Orthorhombic Pt5Ga from first principles

This crystal was derived from Pt5In (Cmmm) by replacing In by Ga.

How was it computed?
We optimised the atoms and lattice with plane-wave r2SCAN in our DFT code, keeping the symmetry. For comparison we relaxed it with the hybrid HSE06 (our DFT code), PBEsol (our DFT code) and the machine-learned potential PET-OMAD-S.

Computing times, on virtual CPUs of a shared AMD EPYC server
Method | k-points | One run
r2SCAN (our DFT code) | 11×11×10 | 2.2 min on 1 CPU
r2SCAN (VASP) | 11×11×10 | not given
PBEsol (our DFT code) | 11×11×10 | 68 s on 1 CPU
r2SCAN+rVV10 (our DFT code) | 11×11×10 | 2.2 min on 4 CPUs
HSE06 (our DFT code) | 9×9×8 | 48 s on 8 CPUs
HSE12s (our DFT code) | 9×9×8 | 45 s on 8 CPUs
PET-OMAD-S | n/a | under 1 s on 1 CPU
One run is the wall time to compute the 6-atom cell from scratch, at fixed geometry with those k-points, plus any analysis of its bands, orbitals and charges, which differs between methods.

HSE06 tends to make a metal's bands too wide and its moments too large, so a GGA is often nearer to measurement. The density of states is a broadened average over interpolated bands, and can be 20% or more from the value at the Fermi level itself.

Where are the atoms?
data_Pt5Ga
_symmetry_space_group_name_H-M 'Cmmm'
_symmetry_Int_Tables_number 65
_cell_length_a 3.951
_cell_length_b 11.68
_cell_length_c 3.916
_cell_angle_alpha 90
_cell_angle_beta 90
_cell_angle_gamma 90
loop_
_atom_site_label
_atom_site_fract_x
_atom_site_fract_y
_atom_site_fract_z
Ga1 0 0.5 0.5
Pt1 0 0 0
Pt2 0 0.3339 0
Pt3 0 0.16 0.5

What is known of its stability?
At 0 K, r2SCAN finds no imaginary vibration at the zone centre.

What does the calculation predict?
Property | r2SCAN | HSE06 | PBEsol | PET-OMAD-S
Formation energy (eV/atom) | −0.298 | −0.393 | −0.287 | −0.287
Volume per atom (Å³) | 15.06 | 14.95 | 14.84 | 14.80
Bulk modulus (GPa) | n/a | 252 | 261 | 241
Density of states at E_F (states/eV per atom) | 0.81 | 0.59 | 0.86 | n/a
Shear modulus (GPa) | n/a | 63 | 71 | 57
Debye temperature from elasticity (K) | n/a | 246 | 261 | 234
Highest phonon at Γ (cm⁻¹) | 189 | 194 | 193 | 192

It has no band gap in r2SCAN, and the states at the Fermi level are mainly Pt d. It has none in HSE06 or HSE12s either.